Monoclinic Nb2Mo2SSe7 from first principles

Nb2Mo2SSe7 was derived from W2Mo2SSe7 (Pm; itself made from WSe2 by substitution) by replacing W by Nb.

Method
The geometry is from r2SCAN+D3(BJ) (VASP, 450 eV cutoff) under symmetry constraints. Values from rev-vdW-DF2 (VASP) follow a separate relaxation.

Computing times, on virtual CPUs of a shared Intel Xeon server
Method | k-points | One run
r2SCAN+D3(BJ) (VASP) | 5×9×3 | 3.8 min on 4 CPUs
rev-vdW-DF2 (VASP) | 5×9×3 | 2.4 min on 6 CPUs
r2SCAN (VASP) | 5×9×3 | 6.9 min on 2 CPUs
HSE06 (VASP) | 3×5×1 | 7.4 min on 6 CPUs
One run is the wall time to compute the 12-atom cell from scratch, at fixed geometry with those k-points, plus any analysis of its bands, orbitals and charges, which differs between methods.

The formation energy's elemental references include the S8 molecule. The density of states is a broadened average over interpolated bands, and can be 20% or more from the value at the Fermi level itself.

Structure
data_Nb2Mo2SSe7
_symmetry_space_group_name_H-M 'Pm'
_symmetry_Int_Tables_number 6
_cell_length_a 5.833
_cell_length_b 3.369
_cell_length_c 12.744
_cell_angle_alpha 90
_cell_angle_beta 90.03
_cell_angle_gamma 90
loop_
_atom_site_label
_atom_site_fract_x
_atom_site_fract_y
_atom_site_fract_z
S1 0.1713 0.5 0.6303
Se1 0.6617 0 0.8764
Se2 0.838 0.5 0.3837
Se3 0.6597 0 0.6163
Se4 0.837 0.5 0.118
Se5 0.1709 0.5 0.8787
Se6 0.3303 0 0.3789
Se7 0.3307 0 0.1232
Mo1 0.3285 0 0.747
Mo2 0.1598 0.5 0.2507
Nb1 0.8361 0.5 0.7458
Nb2 0.6761 0 0.2508

Properties
Formation energy (eV/atom): r2SCAN+D3(BJ) gives −0.888, rev-vdW-DF2 gives −0.807
Volume per atom (Å³): r2SCAN+D3(BJ) gives 20.87, rev-vdW-DF2 gives 20.77
Density of states within 0.4 eV of E_F (states/eV per atom): r2SCAN+D3(BJ) gives 0.53, rev-vdW-DF2 gives 0.60

It has no band gap in r2SCAN+D3(BJ), and the states at the Fermi level are mainly Mo d and Nb d. The tight-binding model GFN1-xTB disagrees on the volume per atom, giving 18.60 Å³.